Relaxed structures: In2TeS

The S and Te atoms of In2TeS were arranged in different patterns on the sites that they share. All patterns used one cell of 16 atoms with 8 of these sites, and the atoms and the lattice relaxed.

In2TeS (Pmn21), relaxed in PBE (VASP):
{"group": "Pmn2_1", "cell": {"a": 4.251, "b": 5.269, "c": 11.104}, "sites": [["In", "2a", 0, 0.6813, 0.8757], ["In", "2a", 0, 0.8898, 0.1141], ["S", "2a", 0, 0.8306, 0.6576], ["Te", "2a", 0, 0.6835, 0.3525]]}

In2TeS (P2/m), relaxed in PBE (VASP):
{"group": "P2/m", "cell": {"a": 4.995, "b": 4.246, "c": 11.349, "beta": 93.77}, "sites": [["In", "2m", 0.3689, 0, 0.3857], ["In", "2n", 0.0772, 0.5, 0.8772], ["S", "2n", 0.0677, 0.5, 0.3458], ["Te", "2m", 0.4677, 0, 0.8496]]}
